Tetragonal Na2H4ScO4Cl from first principles

This crystal was built from Na2H4AlO4Cl (P4/nmm) by replacing Al by Sc.

PBEsol: plane-wave DFT (VASP), gave the structure
G0W0@r2SCAN: many-body GW (VASP), at the PBEsol geometry
MACE-MPA-0+D3(BJ): machine-learned potential, relaxed for itself
mBJ: DFT with a model potential (VASP), at the PBEsol geometry

Computing times, on virtual CPUs of a shared AMD EPYC server
Method | k-points | One run
PBEsol (VASP) | 3×3×4 | 2.5 min on 1 CPU
mBJ (VASP) | 3×3×4 | 4.6 min on 2 CPUs
DD-r2SCANH (VASP) | 2×2×3 | 5.7 min on 8 CPUs
HSE06 (VASP) | 2×2×3 | 4 min on 8 CPUs
G0W0@r2SCAN (VASP) | 2×2×3 | 6.5 min on 16 CPUs
evGW0@r2SCAN (VASP) | 1×1×2 | 8.6 min on 4 CPUs
G0W0+BSE (VASP) | 3×3×4 | 7.9 min on 16 CPUs
MACE-MPA-0+D3(BJ) | n/a | under 1 s on 1 CPU
One run is the wall time to compute the 24-atom cell from scratch, at fixed geometry with those k-points, plus any analysis of its bands, orbitals and charges, which differs between methods. One run of DD-r2SCANH (VASP) leaves out the run for its permittivity. The time of a method with +BSE in its name includes its semilocal bands and screening, but not the run whose gap it borrows.

The G0W0@r2SCAN gap is rough, as its basis and k-mesh aren't fully converged.

The crystal is tetragonal, P4/nmm (No. 129, origin choice 1), with a = 7.851 Å, c = 5.013 Å. Its sites are H 8i (0, 0.306, 0.127); O 8i (0, 0.202, 0.237); Na 4e (1/4, 1/4, 1/2); Sc 2a (0, 0, 0); Cl 2c (1/2, 0, 0.193). Na has 2 Cl at 3.17 and 4 O at 2.39 Å; Sc has 4 O at 1.98 Å.

Property | Method and value
Band gap (eV) | PBEsol gives 4.47, G0W0@r2SCAN gives 7.19, mBJ gives 7.03
Formation energy (eV/atom) | PBEsol gives −1.771, MACE-MPA-0+D3(BJ) gives −1.892
Volume per atom (Å³) | PBEsol gives 12.88, MACE-MPA-0+D3(BJ) gives 13.32
Mean static permittivity | PBEsol gives 7.4
Bulk modulus (GPa) | PBEsol gives 31, MACE-MPA-0+D3(BJ) gives 29
Harmonic-mean electron mass (m_e) | PBEsol gives 0.487

In PBEsol the gap is direct; the valence edge is mainly O p. The self-consistent evGW0@r2SCAN in the program VASP gives a band gap of 7.60 eV. Excitons were added by the Bethe-Salpeter equation (G0W0+BSE, in VASP), on PBEsol bands moved rigidly to the gap of G0W0@r2SCAN. In tests, such excitons' binding energies lay up to 35% above those of published calculations. The ions are held still. In a polar crystal their screening weakens the real binding, at times severalfold if it is well under 1 eV. The equation's k-mesh and limited bands can put its refractive index 5% off, or 10% near the absorption edge. Too narrow a borrowed gap puts the excitons too low by as much, and an index too high. In G0W0+BSE, the lowest direct exciton's binding energy is 1.58 eV, the lowest bright exciton's energy is 6.00 eV and the mean refractive index at 589 nm is 1.63. The binding energy counts from the smallest direct gap, and that exciton is dark or weak.

At 0 K, PBEsol finds no imaginary vibration at the zone centre, though MACE-MPA-0+D3(BJ) finds a vibration that is very soft or unstable.